Relaxed structures: Zr4PSe5

Biaxial strain was applied to Zr4PSe5 in the (001) plane. Positive strain is tensile. Indices refer to the conventional cell of the ordered crystal (C2/m). The atoms and the rest of the lattice relaxed, so that the only stress is the imposed one.

Zr4PSe5 (C2/m), relaxed in PBEsol:
{"group": "C2/m", "cell": {"a": 16.288, "b": 3.702, "c": 7.531, "beta": 102.08}, "sites": [["P", "2a", 0, 0, 0], ["Se", "2c", 0, 0, 0.5], ["Se", "4i", 0.1673, 0.5, 0.3338], ["Se", "4i", 0.1698, 0.5, 0.8153], ["Zr", "4i", 0.0008, 0.5, 0.2336], ["Zr", "4i", 0.16, 0, 0.0767]]}

Zr4PSe5 (C2/m), relaxed in HSE06:
{"group": "C2/m", "cell": {"a": 16.487, "b": 3.73, "c": 7.614, "beta": 102.06}, "sites": [["P", "2a", 0, 0, 0], ["Se", "2c", 0, 0, 0.5], ["Se", "4i", 0.1655, 0.5, 0.3306], ["Se", "4i", 0.1703, 0.5, 0.8224], ["Zr", "4i", 0.0004, 0.5, 0.2326], ["Zr", "4i", 0.1583, 0, 0.0783]]}

Zr4PSe5 (C2/m), +0.8% biaxial strain in the (001) plane, relaxed in r2SCAN:
{"group": "C2/m", "cell": {"a": 16.692, "b": 3.791, "c": 7.598, "beta": 102.46}, "sites": [["P", "2a", 0, 0, 0], ["Se", "2c", 0, 0, 0.5], ["Se", "4i", 0.1649, 0.5, 0.3313], ["Se", "4i", 0.17, 0.5, 0.8253], ["Zr", "4i", 0.0005, 0.5, 0.2332], ["Zr", "4i", 0.1582, 0, 0.0803]]}

Zr4PSe5 (C2/m), +0.8% biaxial strain in the (001) plane, relaxed in PBEsol:
{"group": "C2/m", "cell": {"a": 16.418, "b": 3.731, "c": 7.498, "beta": 102.22}, "sites": [["P", "2a", 0, 0, 0], ["Se", "2c", 0, 0, 0.5], ["Se", "4i", 0.1663, 0.5, 0.3338], ["Se", "4i", 0.17, 0.5, 0.8168], ["Zr", "4i", 0.0005, 0.5, 0.2334], ["Zr", "4i", 0.1593, 0, 0.0773]]}

Zr4PSe5 (C2/m), +0.8% biaxial strain in the (001) plane, relaxed in HSE06:
{"group": "C2/m", "cell": {"a": 16.617, "b": 3.759, "c": 7.584, "beta": 102.2}, "sites": [["P", "2a", 0, 0, 0], ["Se", "2c", 0, 0, 0.5], ["Se", "4i", 0.1645, 0.5, 0.3306], ["Se", "4i", 0.1703, 0.5, 0.8238], ["Zr", "4i", 0.0003, 0.5, 0.2325], ["Zr", "4i", 0.1577, 0, 0.0788]]}

Zr4PSe5 (C2/m), +1.6% biaxial strain in the (001) plane, relaxed in r2SCAN:
{"group": "C2/m", "cell": {"a": 16.824, "b": 3.821, "c": 7.567, "beta": 102.62}, "sites": [["P", "2a", 0, 0, 0], ["Se", "2c", 0, 0, 0.5], ["Se", "4i", 0.164, 0.5, 0.3315], ["Se", "4i", 0.17, 0.5, 0.8268], ["Zr", "4i", 0.0004, 0.5, 0.2332], ["Zr", "4i", 0.1576, 0, 0.0807]]}

Zr4PSe5 (C2/m), +1.6% biaxial strain in the (001) plane, relaxed in PBEsol:
{"group": "C2/m", "cell": {"a": 16.548, "b": 3.761, "c": 7.466, "beta": 102.38}, "sites": [["P", "2a", 0, 0, 0], ["Se", "2c", 0, 0, 0.5], ["Se", "4i", 0.1653, 0.5, 0.3338], ["Se", "4i", 0.1701, 0.5, 0.8183], ["Zr", "4i", 0.0003, 0.5, 0.2333], ["Zr", "4i", 0.1587, 0, 0.0779]]}

Zr4PSe5 (C2/m), +1.6% biaxial strain in the (001) plane, relaxed in HSE06:
{"group": "C2/m", "cell": {"a": 16.749, "b": 3.789, "c": 7.555, "beta": 102.36}, "sites": [["P", "2a", 0, 0, 0], ["Se", "2c", 0, 0, 0.5], ["Se", "4i", 0.1636, 0.5, 0.3307], ["Se", "4i", 0.1703, 0.5, 0.8254], ["Zr", "4i", 0.0001, 0.5, 0.2324], ["Zr", "4i", 0.157, 0, 0.0792]]}

Zr4PSe5 (C2/m), +2.4% biaxial strain in the (001) plane, relaxed in r2SCAN:
{"group": "C2/m", "cell": {"a": 16.957, "b": 3.851, "c": 7.538, "beta": 102.79}, "sites": [["P", "2a", 0, 0, 0], ["Se", "2c", 0, 0, 0.5], ["Se", "4i", 0.1631, 0.5, 0.3315], ["Se", "4i", 0.1699, 0.5, 0.8283], ["Zr", "4i", 0.0003, 0.5, 0.2331], ["Zr", "4i", 0.1569, 0, 0.081]]}

Zr4PSe5 (C2/m), +2.4% biaxial strain in the (001) plane, relaxed in PBEsol:
{"group": "C2/m", "cell": {"a": 16.679, "b": 3.791, "c": 7.436, "beta": 102.55}, "sites": [["P", "2a", 0, 0, 0], ["Se", "2c", 0, 0, 0.5], ["Se", "4i", 0.1644, 0.5, 0.3338], ["Se", "4i", 0.1702, 0.5, 0.8198], ["Zr", "4i", 0, 0.5, 0.2332], ["Zr", "4i", 0.158, 0, 0.0784]]}

Zr4PSe5 (C2/m), +2.4% biaxial strain in the (001) plane, relaxed in HSE06:
{"group": "C2/m", "cell": {"a": 16.881, "b": 3.819, "c": 7.526, "beta": 102.52}, "sites": [["P", "2a", 0, 0, 0], ["Se", "2c", 0, 0, 0.5], ["Se", "4i", 0.1627, 0.5, 0.331], ["Se", "4i", 0.1702, 0.5, 0.8272], ["Zr", "4i", 0, 0.5, 0.2324], ["Zr", "4i", 0.1563, 0, 0.0797]]}

Zr4PSe5 (C2/m), +2.4% biaxial strain in the (001) plane, other dimensions held, relaxed in r2SCAN:
{"group": "C2/m", "cell": {"a": 16.957, "b": 3.851, "c": 7.637, "beta": 102.58}, "sites": [["P", "2a", 0, 0, 0], ["Se", "2c", 0, 0, 0.5], ["Se", "4i", 0.1627, 0.5, 0.3279], ["Se", "4i", 0.17, 0.5, 0.8303], ["Zr", "4i", 0.0001, 0.5, 0.2324], ["Zr", "4i", 0.1566, 0, 0.08]]}

Zr4PSe5 (C2/m), +2.4% biaxial strain in the (001) plane, other dimensions held, relaxed in PBEsol:
{"group": "C2/m", "cell": {"a": 16.679, "b": 3.791, "c": 7.539, "beta": 102.36}, "sites": [["P", "2a", 0, 0, 0], ["Se", "2c", 0, 0, 0.5], ["Se", "4i", 0.164, 0.5, 0.3299], ["Se", "4i", 0.1704, 0.5, 0.8221], ["Zr", "4i", 0.0002, 0.5, 0.7677], ["Zr", "4i", 0.1577, 0, 0.0774]]}

Zr4PSe5 (C2/m), +2.4% biaxial strain in the (001) plane, other dimensions held, relaxed in HSE06:
{"group": "C2/m", "cell": {"a": 16.881, "b": 3.819, "c": 7.621, "beta": 102.34}, "sites": [["P", "2a", 0, 0, 0], ["Se", "2c", 0, 0, 0.5], ["Se", "4i", 0.1623, 0.5, 0.3274], ["Se", "4i", 0.1704, 0.5, 0.829], ["Zr", "4i", 0.0001, 0.5, 0.7684], ["Zr", "4i", 0.156, 0, 0.0786]]}
